Relaxed structures: SnSi2CGe2

In SnSi2CGe2, every Sn atom was replaced by Ta or Pb. Each began in the structure of SnSi2CGe2, and the atoms and the lattice relaxed within its symmetry.

SnSi2CGe2 (P3m1), relaxed in PBE (GPAW):
{"group": "P3m1", "cell": {"a": 3.816, "c": 19.187}, "sites": [["C", "1a", 0, 0, 0.1646], ["C", "1a", 0, 0, 0.8414], ["Ge", "1a", 0, 0, 0.4901], ["Ge", "1b", "1/3", "2/3", 0.0169], ["Ge", "1b", "1/3", "2/3", 0.318], ["Ge", "1b", "1/3", "2/3", 0.6606], ["Si", "1a", 0, 0, 0.064], ["Si", "1a", 0, 0, 0.3634], ["Si", "1b", "1/3", "2/3", 0.191], ["Si", "1b", "1/3", "2/3", 0.5357], ["Sn", "1a", 0, 0, 0.7268], ["Sn", "1b", "1/3", "2/3", 0.8776]]}

PbSi2CGe2 (P3m1), held on the lattice of SnSi2CGe2, relaxed in PBE (GPAW):
{"group": "P3m1", "cell": {"a": 3.813, "c": 19.212}, "sites": [["C", "1a", 0, 0, 0.1681], ["C", "1a", 0, 0, 0.8429], ["Ge", "1a", 0, 0, 0.4852], ["Ge", "1b", "1/3", "2/3", 0.0245], ["Ge", "1b", "1/3", "2/3", 0.3169], ["Ge", "1b", "1/3", "2/3", 0.652], ["Pb", "1a", 0, 0, 0.7263], ["Pb", "1b", "1/3", "2/3", 0.8837], ["Si", "1a", 0, 0, 0.0688], ["Si", "1a", 0, 0, 0.3604], ["Si", "1b", "1/3", "2/3", 0.192], ["Si", "1b", "1/3", "2/3", 0.5292]]}
